Ag2ZnBr2I2 (P1)

This crystal was modelled from Ag2HgBr2I2 (P1) by replacing Hg by Zn.

The geometry is from HSE06 (our DFT code, 420 eV cutoff). Values from r2SCAN (our DFT code) and r2SCAN+SOC (our DFT code) follow a separate relaxation.

Computing times, on virtual CPUs of a shared AMD EPYC server
Method | k-points | One run
HSE06 (our DFT code) | 3×3×2 | 92 s on 1 CPU
r2SCAN (our DFT code) | 5×5×4 | 1.9 min on 1 CPU
r2SCAN+SOC (our DFT code) | 5×5×4 | 2.2 min on 2 CPUs
One run is the wall time to compute the 7-atom cell from scratch, at fixed geometry with those k-points, plus any analysis of its bands, orbitals and charges, which differs between methods. Semilocal runs correct the energies, forces and stresses of HSE06 (our DFT code) for a coarse k-mesh, and a single run's time leaves them out.

The formation energy's elemental references include the Br2 molecule and the I2 molecule. The HSE06 k-mesh is coarse, which can put its gap about 0.05 eV off.

Property | Method and value
Band gap (eV) | HSE06 gives 3.20, r2SCAN gives 2.47, r2SCAN+SOC gives 2.32
Formation energy (eV/atom) | HSE06 gives −0.715, r2SCAN gives −0.707, r2SCAN+SOC gives −0.698
Volume per atom (Å³) | HSE06 gives 34.39, r2SCAN gives 32.93, r2SCAN+SOC gives 32.93
Bulk modulus (GPa) | HSE06 gives 13, r2SCAN gives 16
Harmonic-mean electron mass (m_e) | r2SCAN gives 0.272, r2SCAN+SOC gives 0.269
Harmonic-mean hole mass (m_e) | r2SCAN gives 0.68, r2SCAN+SOC gives 0.63

In HSE06 the gap is direct. The tight-binding model GFN1-xTB disagrees on the harmonic-mean electron mass, giving 0.526 m_e. LDA in the program VASP disagrees on the volume per atom, giving 29.24 Å³.

At 0 K, PBEsol in our DFT code finds no imaginary vibration at the zone centre.

The crystal is triclinic, P1 (No. 1), with a = 6.107 Å, b = 6.226 Å, c = 7.583 Å, α = 112.5°, β = 113.2°, γ = 90.2°. Its sites are Br (0.386, 0.845, 0.225), (0.626, 0.624, 0.772); Ag (0.003, 0.010, 0.003), (0.253, 0.748, 0.500); I (0.126, 0.161, 0.740), (0.842, 0.379, 0.255); Zn (0.499, 0.512, 0.997).